Relaxed structures: AuIn2Sn2

Films of AuIn2Sn2 with (001) faces were cut to different thicknesses. Each has the bulk's composition, and bare surfaces. Indices refer to the conventional cell of the ordered crystal (C2/m). On the tetragonal axes of the simpler crystal in which In and Sn aren't told apart, (001) is of the type {110}. The in-plane lattice was held at the bulk's, and all atoms relaxed.

The (001) surface of AuIn2Sn2 (C2/m), 6.4 Å film, relaxed in PBE (VASP):
5
Lattice="3.3664 0 0 -1.6832 5.9842 0 0 0 17.4252" pbc="T T F"
Sn 1.683 4.342 6.637
In 1.683 0.985 7.434
Au 0 3.086 8.713
In 1.683 5.187 9.992
Sn 1.683 1.83 10.788

The (001) surface of AuIn2Sn2 (C2/m), 12.7 Å film, relaxed in PBE (VASP):
10
Lattice="3.3664 0 0 -1.6832 5.9842 0 0 0 23.7974" pbc="T T F"
Sn 1.683 4.562 6.519
In 1.683 1.056 7.562
Au 0 3.299 8.521
In 1.683 5.254 10.097
Sn 1.683 2.016 10.756
Sn 0 4.343 13.042
In 0 1.105 13.7
Au 1.683 3.06 15.276
In 0 5.303 16.235
Sn 0 1.797 17.278

The (001) surface of AuIn2Sn2 (C2/m), 19.1 Å film, relaxed in PBE (VASP):
15
Lattice="3.3664 0 0 -1.6832 5.9842 0 0 0 30.1695" pbc="T T F"
Sn 1.683 4.651 6.576
In 1.683 1.187 7.556
Au 0 3.387 8.579
In 1.683 5.384 10.103
Sn 1.683 2.125 10.792
Sn 0 4.44 12.938
In 0 1.154 13.735
Au 1.683 3.273 15.085
In 0 5.392 16.435
Sn 0 2.106 17.232
Sn 1.683 4.421 19.377
In 1.683 1.163 20.066
Au 0 3.159 21.591
In 1.683 5.359 22.613
Sn 1.683 1.896 23.594
